Relaxed structures: Pb4SnS5

In Pb4SnS5, one S atom in 15 (next to 5 Pb and 1 Sn) was replaced by P, Cl or As. All runs used one cell of 30 atoms, in which the atoms and the lattice relaxed.

Pb4SnS5 (C2/m), relaxed in PBEsol:
{"group": "C2/m", "cell": {"a": 13.731, "b": 4.131, "c": 10.145, "beta": 119.33}, "sites": [["Pb", "4i", 0.1022, 0, 0.4012], ["Pb", "4i", 0.198, 0.5, 0.8023], ["S", "2d", 0, 0.5, 0.5], ["S", "4i", 0.0952, 0, 0.9025], ["S", "4i", 0.1975, 0.5, 0.2922], ["Sn", "2b", 0, 0.5, 0]]}

P substituting for S (next to 5 Pb and 1 Sn) in Pb4SnS5 (C2/m), 1 in 15, relaxed in r2SCAN:
30
Lattice="-6.9448 -6.2876 -0.0092 -6.9448 6.2876 -0.0092 5.0389 0 -8.9458" pbc="T T T"
S -3.706 -2.096 -8.116
S 3.178 0.058 -8.035
S -3.767 2.038 -8.045
Pb 1.276 -2.096 -7.202
Pb -5.678 0.008 -7.195
Pb 1.267 2.088 -7.186
S -0.607 0.015 -6.297
S -7.552 2.081 -6.307
S -7.586 -2.096 -6.24
Pb -9.466 -0.01 -5.432
Pb -2.521 2.106 -5.423
Pb -2.493 -2.096 -5.314
S -4.39 -4.145 -4.481
S -4.39 -0.047 -4.481
S -4.422 4.192 -4.478
Pb -6.323 -2.096 -3.642
Pb 0.572 -0.044 -3.572
Pb -6.373 2.14 -3.582
P -1.26 -2.096 -2.599
S -8.197 0.014 -2.594
S -1.252 2.082 -2.585
Pb -10.137 -2.096 -1.792
Pb -3.132 -0.058 -1.832
Pb -10.077 2.154 -1.841
S -5.123 -2.096 -0.848
S -12.113 -0.098 -0.849
S -5.168 2.194 -0.84
Sn -6.927 4.192 -0.163
Sn -6.976 -4.163 -0.036
Sn -6.976 -0.028 -0.036

P substituting for S (next to 5 Pb and 1 Sn) in Pb4SnS5 (C2/m), 1 in 15, relaxed in PBEsol:
30
Lattice="-6.8657 -6.2046 -0.0126 -6.8657 6.2046 -0.0126 4.977 0 -8.8361" pbc="T T T"
Sn -1.879 -4.131 -8.843
Sn -1.879 -0.006 -8.843
S -3.694 -2.068 -8.013
S 3.158 0.018 -7.966
S -3.707 2.05 -7.979
Pb 1.274 -2.068 -7.097
Pb -5.592 -0.007 -7.104
Pb 1.273 2.075 -7.091
S -0.627 0.01 -6.259
S -7.493 2.058 -6.272
S -7.494 -2.068 -6.229
Pb -9.352 -0.005 -5.331
Pb -2.486 2.074 -5.318
Pb -2.462 -2.068 -5.235
S -4.354 -4.112 -4.445
S -4.354 -0.025 -4.445
S -4.382 4.136 -4.436
Pb -6.26 -2.068 -3.59
Pb 0.562 -0.044 -3.512
Pb -6.304 2.112 -3.525
P -1.253 -2.068 -2.577
S -8.123 -0.002 -2.606
S -1.258 2.07 -2.593
Pb -10.015 -2.068 -1.751
Pb -3.108 -0.047 -1.793
Pb -9.974 2.115 -1.806
S -5.073 -2.068 -0.862
S -11.975 -0.05 -0.86
S -5.109 2.118 -0.847
Sn -6.885 4.136 -0.109

P substituting for S (next to 5 Pb and 1 Sn) in Pb4SnS5 (C2/m), 1 in 15, relaxed in HSE06:
30
Lattice="-6.9341 -6.2915 0.0121 -6.9341 6.2915 0.0121 5.0586 0 -8.9375" pbc="T T T"
S -3.681 -2.097 -8.05
S 3.239 -0.013 -8.046
S -3.695 2.11 -8.034
Pb 1.283 -2.097 -7.174
Pb -5.664 0.014 -7.151
Pb 1.27 2.084 -7.163
S -7.572 -2.097 -6.312
S -0.591 0.015 -6.261
S -7.525 2.083 -6.249
Pb -9.435 -0.003 -5.382
Pb -2.501 2.1 -5.394
Pb -2.498 -2.097 -5.305
S -4.368 -4.147 -4.465
S -4.368 -0.047 -4.465
S -4.402 4.194 -4.457
Pb -6.291 -2.097 -3.588
Pb 0.592 -0.041 -3.563
Pb -6.342 2.138 -3.551
S -8.17 0.004 -2.582
S -1.235 2.093 -2.594
P -1.248 -2.097 -2.548
Pb -10.103 -2.097 -1.759
Pb -3.107 -0.055 -1.806
Pb -10.041 2.152 -1.794
S -5.111 -2.097 -0.879
S -12.123 -0.141 -0.781
S -5.189 2.238 -0.793
Sn -6.926 4.194 -0.122
Sn -6.965 -4.171 -0.013
Sn -6.965 -0.024 -0.013

Cl substituting for S (next to 5 Pb and 1 Sn) in Pb4SnS5 (C2/m), 1 in 15, relaxed in r2SCAN:
30
Lattice="-6.9858 -6.342 0.0024 -6.9858 6.342 0.0024 5.0837 0 -9.057" pbc="T T T"
Sn -1.953 4.228 -8.826
S -3.841 -2.114 -8.167
S 3.277 -0.084 -8.126
S -3.709 2.198 -8.123
Pb -5.703 0.005 -7.284
Pb 1.283 2.109 -7.287
Pb 1.283 -2.114 -7.222
S -7.643 -2.114 -6.478
S -0.635 -0.002 -6.317
S -7.621 2.116 -6.315
Pb -2.552 -2.114 -5.642
Pb -9.506 0.043 -5.415
Pb -2.52 2.071 -5.417
S -4.445 -4.253 -4.497
S -4.445 0.025 -4.497
S -4.468 4.228 -4.525
Pb 0.712 0.072 -3.701
Pb -6.273 2.042 -3.699
Pb -6.359 -2.114 -3.557
Cl -1.285 -2.114 -2.832
S -8.253 -0.035 -2.604
S -1.267 2.149 -2.606
Pb -10.174 -2.114 -1.821
Pb -3.25 0.056 -1.753
Pb -10.236 2.058 -1.75
S -5.189 -2.114 -0.911
S -12.069 0.146 -0.866
S -5.083 1.968 -0.869
Sn -6.967 -4.245 -0.072
Sn -6.967 0.017 -0.072

Cl substituting for S (next to 5 Pb and 1 Sn) in Pb4SnS5 (C2/m), 1 in 15, relaxed in PBEsol:
30
Lattice="-6.9085 -6.2479 -0.007 -6.9085 6.2479 -0.007 5.0153 0 -8.9151" pbc="T T T"
Sn -1.864 4.165 -8.746
S -3.731 -2.083 -8.058
S 3.216 -0.024 -8.038
S -3.693 2.107 -8.045
Pb -5.63 0.018 -7.162
Pb 1.279 2.064 -7.155
Pb 1.27 -2.083 -7.142
S -7.55 -2.083 -6.344
S -0.635 -0.005 -6.285
S -7.544 2.087 -6.292
Pb -2.53 -2.083 -5.512
Pb -9.406 0.014 -5.336
Pb -2.497 2.069 -5.329
S -4.406 -4.175 -4.455
S -4.406 0.01 -4.455
S -4.402 4.165 -4.467
Pb 0.679 0.082 -3.629
Pb -6.229 2.001 -3.636
Pb -6.309 -2.083 -3.518
Cl -1.278 -2.083 -2.696
S -8.166 -0.007 -2.622
S -1.257 2.089 -2.615
Pb -10.083 -2.083 -1.816
Pb -3.239 0.072 -1.712
Pb -10.148 2.01 -1.719
S -5.098 -2.083 -0.886
S -11.973 0.035 -0.883
S -5.065 2.048 -0.876
Sn -6.917 -4.177 -0.025
Sn -6.917 0.012 -0.025

Cl substituting for S (next to 5 Pb and 1 Sn) in Pb4SnS5 (C2/m), 1 in 15, relaxed in HSE06:
30
Lattice="-6.9682 -6.3384 0.0183 -6.9682 6.3384 0.0183 5.0916 0 -9.0564" pbc="T T T"
Sn -1.923 4.226 -8.804
S -3.802 -2.113 -8.144
S 3.278 -0.077 -8.121
S -3.69 2.19 -8.103
Pb -5.678 0.006 -7.263
Pb 1.291 2.107 -7.281
Pb 1.298 -2.113 -7.215
S -7.609 -2.113 -6.448
S -0.621 0 -6.311
S -7.589 2.113 -6.292
Pb -2.527 -2.113 -5.633
Pb -9.478 0.039 -5.39
Pb -2.509 2.074 -5.408
S -4.423 -4.256 -4.485
S -4.423 0.031 -4.485
S -4.444 4.226 -4.501
Pb 0.718 0.078 -3.707
Pb -6.25 2.035 -3.689
Pb -6.329 -2.113 -3.53
Cl -1.271 -2.113 -2.812
S -8.222 -0.037 -2.586
S -1.254 2.15 -2.604
Pb -10.137 -2.113 -1.793
Pb -3.242 0.064 -1.738
Pb -10.21 2.048 -1.72
S -5.163 -2.113 -0.896
S -5.069 1.976 -0.856
S -12.037 0.137 -0.838
Sn -6.952 -4.243 -0.056
Sn -6.952 0.017 -0.056

As substituting for S (next to 5 Pb and 1 Sn) in Pb4SnS5 (C2/m), 1 in 15, relaxed in r2SCAN:
30
Lattice="-6.96 -6.3027 -0.0161 -6.96 6.3027 -0.0161 5.0411 0 -8.964" pbc="T T T"
S -3.72 -2.101 -8.154
S -3.787 2.037 -8.053
S 3.173 0.064 -8.036
Pb 1.266 -2.101 -7.235
Pb -5.705 0.015 -7.226
Pb 1.255 2.086 -7.209
S -7.617 -2.101 -6.255
S -0.593 0.019 -6.282
S -7.553 2.082 -6.298
Pb -9.499 -0.003 -5.475
Pb -2.539 2.104 -5.459
Pb -2.508 -2.101 -5.373
S -4.393 -4.145 -4.493
S -4.393 -0.057 -4.493
S -4.429 4.202 -4.496
Pb -6.341 -2.101 -3.664
Pb 0.596 -0.02 -3.61
Pb -6.364 2.121 -3.626
As -1.27 -2.101 -2.606
S -8.206 0.007 -2.587
S -1.246 2.094 -2.571
Pb -10.141 2.13 -1.856
Pb -10.173 -2.101 -1.822
Pb -3.181 -0.029 -1.84
S -5.139 -2.101 -0.857
S -12.131 -0.112 -0.835
S -5.171 2.213 -0.818
Sn -7.017 -4.165 -0.072
Sn -7.017 -0.037 -0.072
Sn -6.903 4.202 -0.124

As substituting for S (next to 5 Pb and 1 Sn) in Pb4SnS5 (C2/m), 1 in 15, relaxed in PBEsol:
30
Lattice="-6.8794 -6.2181 -0.0141 -6.8794 6.2181 -0.0141 4.985 0 -8.8481" pbc="T T T"
Sn -1.896 -4.139 -8.861
Sn -1.896 -0.006 -8.861
S -3.703 -2.073 -8.041
S 3.161 0.024 -7.97
S -3.718 2.049 -7.984
Pb 1.275 -2.073 -7.111
Pb -5.606 0 -7.116
Pb 1.273 2.073 -7.102
S -0.621 0.013 -6.269
S -7.501 2.06 -6.283
S -7.511 -2.073 -6.233
Pb -2.481 -2.073 -5.285
Pb -9.371 -0.002 -5.341
Pb -2.491 2.075 -5.326
S -4.356 -4.113 -4.459
S -4.356 -0.032 -4.459
S -4.386 4.145 -4.449
Pb -6.275 -2.073 -3.589
Pb -6.292 2.088 -3.55
Pb 0.588 -0.015 -3.536
As -1.261 -2.073 -2.584
S -8.136 -0.007 -2.609
S -1.257 2.08 -2.595
Pb -10.039 -2.073 -1.764
Pb -3.148 -0.014 -1.783
Pb -10.028 2.087 -1.797
S -5.087 -2.073 -0.865
S -12.003 -0.062 -0.85
S -5.123 2.135 -0.836
Sn -6.871 4.145 -0.058

As substituting for S (next to 5 Pb and 1 Sn) in Pb4SnS5 (C2/m), 1 in 15, relaxed in HSE06:
30
Lattice="-6.9539 -6.3093 0.0111 -6.9539 6.3093 0.0111 5.0717 0 -8.9481" pbc="T T T"
S -3.689 -2.103 -8.084
S 3.235 0.018 -8.036
S -3.719 2.085 -8.024
Pb 1.279 -2.103 -7.187
Pb -5.682 0.025 -7.16
Pb 1.272 2.078 -7.171
S -7.632 -2.103 -6.34
S -0.573 0.014 -6.254
S -7.527 2.089 -6.242
Pb -9.47 0.003 -5.402
Pb -2.516 2.101 -5.413
Pb -2.512 -2.103 -5.343
S -4.373 -4.146 -4.466
S -4.373 -0.061 -4.466
S -4.411 4.206 -4.481
Pb -6.309 -2.103 -3.582
Pb 0.617 -0.014 -3.594
Pb -6.337 2.117 -3.583
As -1.252 -2.103 -2.555
S -8.182 -0.001 -2.569
S -1.228 2.104 -2.58
Pb -10.14 -2.103 -1.769
Pb -3.154 -0.027 -1.801
Pb -10.108 2.131 -1.79
S -5.129 -2.103 -0.903
S -12.143 -0.15 -0.766
S -5.189 2.253 -0.777
Sn -6.882 4.206 -0.059
Sn -7.012 -4.182 -0.034
Sn -7.012 -0.024 -0.034
